Relaxed structures: SnGe

Biaxial strain was applied to SnGe in the (001) plane. Positive strain is tensile. The atoms and the rest of the lattice relaxed, so that the only stress is the imposed one.

SnGe (C2/m), relaxed in PBEsol:
{"group": "C2/m", "cell": {"a": 6.178, "b": 5.544, "c": 5.968, "beta": 118.0}, "sites": [["Ge", "4i", 0.2241, 0.5, 0.1898], ["Sn", "4i", 0.2292, 0, 0.2959]]}

SnGe (C2/m), +0.75% biaxial strain in the (001) plane, relaxed in PBEsol:
{"group": "C2/m", "cell": {"a": 6.225, "b": 5.585, "c": 5.946, "beta": 118.18}, "sites": [["Ge", "4i", 0.2241, 0.5, 0.1898], ["Sn", "4i", 0.2288, 0, 0.2956]]}

SnGe (C2/m), +1.5% biaxial strain in the (001) plane, relaxed in PBEsol:
{"group": "C2/m", "cell": {"a": 6.271, "b": 5.627, "c": 5.936, "beta": 118.51}, "sites": [["Ge", "4i", 0.2243, 0.5, 0.1904], ["Sn", "4i", 0.2284, 0, 0.295]]}

SnGe (C2/m), +2.25% biaxial strain in the (001) plane, relaxed in PBEsol:
{"group": "C2/m", "cell": {"a": 6.317, "b": 5.669, "c": 5.92, "beta": 118.84}, "sites": [["Ge", "4i", 0.2245, 0.5, 0.1907], ["Sn", "4i", 0.2281, 0, 0.2943]]}

SnGe (C2/m), +2.25% biaxial strain in the (001) plane, other dimensions held, relaxed in PBEsol:
{"group": "C2/m", "cell": {"a": 6.317, "b": 5.669, "c": 5.998, "beta": 118.52}, "sites": [["Ge", "4i", 0.223, 0.5, 0.1905], ["Sn", "4i", 0.227, 0, 0.2946]]}
